Relaxed structures: TiTaTe4

One point defect at a time was put into TiTaTe4: Te vacancy (next to 3 Ta); Ta-on-Te antisite (next to 3 Ta); Te vacancy (next to 3 Ti). The perfect cell has 24 atoms. Its lattice was held, and the atoms relaxed.

TiTaTe4 (P-3m1), relaxed in PBE+D3(BJ) (VASP):
{"group": "P-3m1", "cell": {"a": 3.67, "c": 12.994}, "sites": [["Ta", "1a", 0, 0, 0], ["Te", "2d", "1/3", "2/3", 0.3659], ["Te", "2d", "1/3", "2/3", 0.86], ["Ti", "1b", 0, 0, 0.5]]}

A neutral Te vacancy (next to 3 Ta) in TiTaTe4 (P-3m1), 24-atom cell, relaxed in PBE+D3(BJ) (VASP):
{"group": "P3m1", "cell": {"a": 7.34, "c": 12.994}, "sites": [["Ta", "1c", "2/3", "1/3", 0.9981], ["Ta", "3d", 0.1383, 0.2766, 0.9948], ["Te", "1a", 0, 0, 0.3671], ["Te", "1b", "1/3", "2/3", 0.1085], ["Te", "1b", "1/3", "2/3", 0.6357], ["Te", "3d", 0.0015, 0.5008, 0.3675], ["Te", "3d", 0.0054, 0.5027, 0.8638], ["Te", "3d", 0.3324, 0.1662, 0.6372], ["Te", "3d", 0.3375, 0.1688, 0.1442], ["Ti", "1c", "2/3", "1/3", 0.5018], ["Ti", "3d", 0.1666, 0.3333, 0.502]]}

A neutral Ta-on-Te antisite (next to 3 Ta) in TiTaTe4 (P-3m1), 24-atom cell, relaxed in PBE+D3(BJ) (VASP):
{"group": "P3m1", "cell": {"a": 7.34, "c": 12.994}, "sites": [["Ta", "1a", 0, 0, 0.8382], ["Ta", "1c", "2/3", "1/3", 0.996], ["Ta", "3d", 0.1436, 0.2872, 0.9881], ["Te", "1a", 0, 0, 0.3721], ["Te", "1b", "1/3", "2/3", 0.1129], ["Te", "1b", "1/3", "2/3", 0.6401], ["Te", "3d", 0.0003, 0.5001, 0.8586], ["Te", "3d", 0.3256, 0.1628, 0.6447], ["Te", "3d", 0.3365, 0.1683, 0.1387], ["Te", "3d", 0.501, 0.0021, 0.3735], ["Ti", "1c", "2/3", "1/3", 0.5102], ["Ti", "3d", 0.1669, 0.3338, 0.5065]]}

A neutral Te vacancy (next to 3 Ti) in TiTaTe4 (P-3m1), 24-atom cell, relaxed in PBE+D3(BJ) (VASP):
{"group": "P3m1", "cell": {"a": 7.34, "c": 12.994}, "sites": [["Ta", "1a", 0, 0, 0.0018], ["Ta", "3d", 0.0001, 0.5001, 0.9988], ["Te", "1b", "1/3", "2/3", 0.8589], ["Te", "1c", "2/3", "1/3", 0.1385], ["Te", "1c", "2/3", "1/3", 0.638], ["Te", "3d", 0.1682, 0.3363, 0.1404], ["Te", "3d", 0.1682, 0.3364, 0.6316], ["Te", "3d", 0.3316, 0.1658, 0.8599], ["Te", "3d", 0.3369, 0.1685, 0.3657], ["Ti", "1a", 0, 0, 0.4981], ["Ti", "3d", 0.5055, 0.011, 0.5031]]}
